Relaxed structures: NbC

In NbC, one Nb atom in 27 was replaced by Al or La. All runs used one cell of 54 atoms, in which the atoms and the lattice relaxed.

NbC (Fm-3m), relaxed in HSE03:
{"group": "Fm-3m", "cell": {"a": 4.455}, "sites": [["C", "4b", 0, 0, 0.5], ["Nb", "4a", 0, 0, 0]]}

Al substituting for Nb in NbC (Fm-3m), 1 in 27, relaxed in r2SCAN:
{"group": "Fm-3m", "cell": {"a": 13.423}, "sites": [["Al", "4a", 0, 0, 0], ["C", "4b", 0, 0, 0.5], ["C", "24e", 0, 0, 0.1629], ["C", "32f", 0.1664, 0.1664, 0.1664], ["C", "48i", 0, 0.1664, 0.3336], ["Nb", "24e", 0, 0, 0.3339], ["Nb", "32f", 0.1668, 0.1668, 0.3332], ["Nb", "48h", 0, 0.1666, 0.1666]]}

Al substituting for Nb in NbC (Fm-3m), 1 in 27, relaxed in PBEsol:
{"group": "Fm-3m", "cell": {"a": 13.33}, "sites": [["Al", "4a", 0, 0, 0], ["C", "4b", 0, 0, 0.5], ["C", "24e", 0, 0, 0.163], ["C", "32f", 0.1665, 0.1665, 0.1665], ["C", "48i", 0, 0.1664, 0.3336], ["Nb", "24e", 0, 0, 0.3337], ["Nb", "32f", 0.1667, 0.1667, 0.3333], ["Nb", "48h", 0, 0.1667, 0.1667]]}

Al substituting for Nb in NbC (Fm-3m), 1 in 27, relaxed in r2SCAN+rVV10:
{"group": "Fm-3m", "cell": {"a": 13.402}, "sites": [["Al", "4a", 0, 0, 0], ["C", "4b", 0, 0, 0.5], ["C", "24e", 0, 0, 0.1629], ["C", "32f", 0.1664, 0.1664, 0.1664], ["C", "48i", 0, 0.1664, 0.3336], ["Nb", "24e", 0, 0, 0.3338], ["Nb", "32f", 0.1668, 0.1668, 0.3332], ["Nb", "48h", 0, 0.1667, 0.1667]]}

Al substituting for Nb in NbC (Fm-3m), 1 in 27, relaxed in HSE03:
{"group": "Fm-3m", "cell": {"a": 13.345}, "sites": [["Al", "4a", 0, 0, 0], ["C", "4b", 0, 0, 0.5], ["C", "24e", 0, 0, 0.1633], ["C", "32f", 0.1662, 0.1662, 0.1662], ["C", "48i", 0, 0.1663, 0.3337], ["Nb", "24e", 0, 0, 0.3339], ["Nb", "32f", 0.1671, 0.1671, 0.3329], ["Nb", "48h", 0, 0.1668, 0.1668]]}

Al substituting for Nb in NbC (Fm-3m), 1 in 27, relaxed in HSE06:
{"group": "Fm-3m", "cell": {"a": 13.337}, "sites": [["Al", "4a", 0, 0, 0], ["C", "4b", 0, 0, 0.5], ["C", "24e", 0, 0, 0.1633], ["C", "32f", 0.1661, 0.1661, 0.1661], ["C", "48i", 0, 0.1662, 0.3338], ["Nb", "24e", 0, 0, 0.3339], ["Nb", "32f", 0.1673, 0.1673, 0.3327], ["Nb", "48h", 0, 0.167, 0.167]]}

La substituting for Nb in NbC (Fm-3m), 1 in 27, relaxed in r2SCAN:
{"group": "Fm-3m", "cell": {"a": 13.551}, "sites": [["C", "4b", 0, 0, 0.5], ["C", "24e", 0, 0, 0.1787], ["C", "32f", 0.1663, 0.1663, 0.1663], ["C", "48i", 0, 0.1658, 0.3342], ["La", "4a", 0, 0, 0], ["Nb", "24e", 0, 0, 0.3357], ["Nb", "32f", 0.1679, 0.1679, 0.3321], ["Nb", "48h", 0, 0.1699, 0.1699]]}

La substituting for Nb in NbC (Fm-3m), 1 in 27, relaxed in PBEsol:
{"group": "Fm-3m", "cell": {"a": 13.449}, "sites": [["C", "4b", 0, 0, 0.5], ["C", "24e", 0, 0, 0.1782], ["C", "32f", 0.1666, 0.1666, 0.1666], ["C", "48i", 0, 0.1659, 0.3341], ["La", "4a", 0, 0, 0], ["Nb", "24e", 0, 0, 0.3362], ["Nb", "32f", 0.1674, 0.1674, 0.3326], ["Nb", "48h", 0, 0.1695, 0.1695]]}

La substituting for Nb in NbC (Fm-3m), 1 in 27, relaxed in r2SCAN+rVV10:
{"group": "Fm-3m", "cell": {"a": 13.528}, "sites": [["C", "4b", 0, 0, 0.5], ["C", "24e", 0, 0, 0.1786], ["C", "32f", 0.1663, 0.1663, 0.1663], ["C", "48i", 0, 0.1658, 0.3342], ["La", "4a", 0, 0, 0], ["Nb", "24e", 0, 0, 0.3358], ["Nb", "32f", 0.1679, 0.1679, 0.3321], ["Nb", "48h", 0, 0.1698, 0.1698]]}

La substituting for Nb in NbC (Fm-3m), 1 in 27, relaxed in HSE03:
{"group": "Fm-3m", "cell": {"a": 13.47}, "sites": [["C", "4b", 0, 0, 0.5], ["C", "24e", 0, 0, 0.1787], ["C", "32f", 0.1661, 0.1661, 0.1661], ["C", "48i", 0, 0.1657, 0.3343], ["La", "4a", 0, 0, 0], ["Nb", "24e", 0, 0, 0.3359], ["Nb", "32f", 0.1682, 0.1682, 0.3318], ["Nb", "48h", 0, 0.1698, 0.1698]]}

La substituting for Nb in NbC (Fm-3m), 1 in 27, relaxed in HSE06:
{"group": "Fm-3m", "cell": {"a": 13.464}, "sites": [["C", "4b", 0, 0, 0.5], ["C", "24e", 0, 0, 0.1787], ["C", "32f", 0.1659, 0.1659, 0.1659], ["C", "48i", 0, 0.1656, 0.3344], ["La", "4a", 0, 0, 0], ["Nb", "24e", 0, 0, 0.3358], ["Nb", "32f", 0.1685, 0.1685, 0.3315], ["Nb", "48h", 0, 0.1699, 0.1699]]}
